Relaxed structures: SrBi2S4

In SrBi2S4, every Sr atom was replaced by Ba or Pb. Each began in the structure of SrBi2S4, and the atoms and the lattice relaxed within its symmetry.

SrBi2S4 (Cmcm), relaxed in r2SCAN (VASP):
{"group": "Cmcm", "cell": {"a": 4.038, "b": 13.341, "c": 13.704}, "sites": [["Bi", "8f", 0, 0.3663, 0.5719], ["S", "4a", 0, 0, 0], ["S", "4c", 0, 0.4551, 0.75], ["S", "8f", 0, 0.2714, 0.1177], ["Sr", "4c", 0, 0.114, 0.75]]}

SrBi2S4 (Cmcm), relaxed in PBEsol (VASP):
{"group": "Cmcm", "cell": {"a": 4.004, "b": 13.216, "c": 13.563}, "sites": [["Bi", "8f", 0, 0.3662, 0.5715], ["S", "4a", 0, 0, 0], ["S", "4c", 0, 0.4562, 0.75], ["S", "8f", 0, 0.2722, 0.1185], ["Sr", "4c", 0, 0.1141, 0.75]]}

BaBi2S4 (Cmcm), relaxed in r2SCAN (VASP):
{"group": "Cmcm", "cell": {"a": 4.117, "b": 13.512, "c": 13.878}, "sites": [["Ba", "4c", 0, 0.1121, 0.75], ["Bi", "8f", 0, 0.366, 0.5698], ["S", "4a", 0, 0, 0], ["S", "4c", 0, 0.4433, 0.75], ["S", "8f", 0, 0.267, 0.1136]]}

BaBi2S4 (Cmcm), relaxed in PBEsol (VASP):
{"group": "Cmcm", "cell": {"a": 4.078, "b": 13.368, "c": 13.719}, "sites": [["Ba", "4c", 0, 0.1124, 0.75], ["Bi", "8f", 0, 0.3661, 0.5693], ["S", "4a", 0, 0, 0], ["S", "4c", 0, 0.4448, 0.75], ["S", "8f", 0, 0.2678, 0.1149]]}

PbBi2S4 (Cmcm), unstable to distortion according to a learned potential, relaxed in PBEsol (VASP):
{"group": "Cmcm", "cell": {"a": 3.99, "b": 13.098, "c": 13.618}, "sites": [["Bi", "8f", 0, 0.3635, 0.5678], ["Pb", "4c", 0, 0.1056, 0.75], ["S", "4a", 0, 0, 0], ["S", "4c", 0, 0.4568, 0.75], ["S", "8f", 0, 0.2741, 0.1188]]}

BaBi2S4 (Cmcm), held on the lattice of SrBi2S4, relaxed in r2SCAN (VASP):
{"group": "Cmcm", "cell": {"a": 4.038, "b": 13.343, "c": 13.704}, "sites": [["Ba", "4c", 0, 0.1114, 0.75], ["Bi", "8f", 0, 0.3656, 0.5694], ["S", "4a", 0, 0, 0], ["S", "4c", 0, 0.4418, 0.75], ["S", "8f", 0, 0.2685, 0.1152]]}

BaBi2S4 (Cmcm), held on the lattice of SrBi2S4, relaxed in PBEsol (VASP):
{"group": "Cmcm", "cell": {"a": 4.004, "b": 13.216, "c": 13.563}, "sites": [["Ba", "4c", 0, 0.1115, 0.75], ["Bi", "8f", 0, 0.3656, 0.5689], ["S", "4a", 0, 0, 0], ["S", "4c", 0, 0.443, 0.75], ["S", "8f", 0, 0.2692, 0.1165]]}
